Relaxed structures: Na2CuSbS4

The Cu and Sb atoms of Na2CuSbS4 were arranged in different patterns on the sites that they share. All patterns used one cell of 16 atoms with 4 of these sites, and the atoms and the lattice relaxed.

Na2CuSbS4 (Fmm2), relaxed in r2SCAN (VASP):
{"group": "Fmm2", "cell": {"a": 7.732, "b": 7.74, "c": 12.978}, "sites": [["Cu", "4a", 0, 0, 0.9999], ["Na", "8b", 0.25, 0.25, 0.2503], ["S", "8c", 0, 0.2465, 0.1033], ["S", "8d", 0.2463, 0, 0.8965], ["Sb", "4a", 0, 0, 0.4999]]}

Na2CuSbS4 (started in Fmm2), relaxed in PBEsol (VASP) (doubtful: it relaxed to a cell whose proportions differ from the given one's by over 8%):
{"group": "I-42m", "cell": {"a": 5.421, "c": 13.067}, "sites": [["Cu", "2b", 0, 0, 0.5], ["Na", "4d", 0, 0.5, 0.25], ["S", "8i", 0.2429, 0.2429, 0.3971], ["Sb", "2a", 0, 0, 0]]}

Na2CuSbS4 (Pmm2), spin-polarized, relaxed in r2SCAN (VASP):
{"group": "Pmm2", "cell": {"a": 4.408, "b": 7.699, "c": 5.886}, "sites": [["Cu", "1a", 0, 0, 0.0255], ["Na", "2h", 0.5, 0.2293, 0.5113], ["S", "1c", 0.5, 0, 0.1603], ["S", "1d", 0.5, 0.5, 0.2098], ["S", "2g", 0, 0.2492, 0.7817], ["Sb", "1b", 0, 0.5, 0.0183]]}

Na2CuSbS4 (Pmm2), spin-polarized, relaxed in PBEsol (VASP) (doubtful: it relaxed to a cell whose proportions differ from the given one's by over 8%):
{"group": "Pmm2", "cell": {"a": 4.339, "b": 7.614, "c": 5.99}, "sites": [["Cu", "1a", 0, 0, 0.0262], ["Na", "2h", 0.5, 0.2286, 0.5098], ["S", "1c", 0.5, 0, 0.1617], ["S", "1d", 0.5, 0.5, 0.2102], ["S", "2g", 0, 0.2434, 0.7848], ["Sb", "1b", 0, 0.5, 0.0127]]}
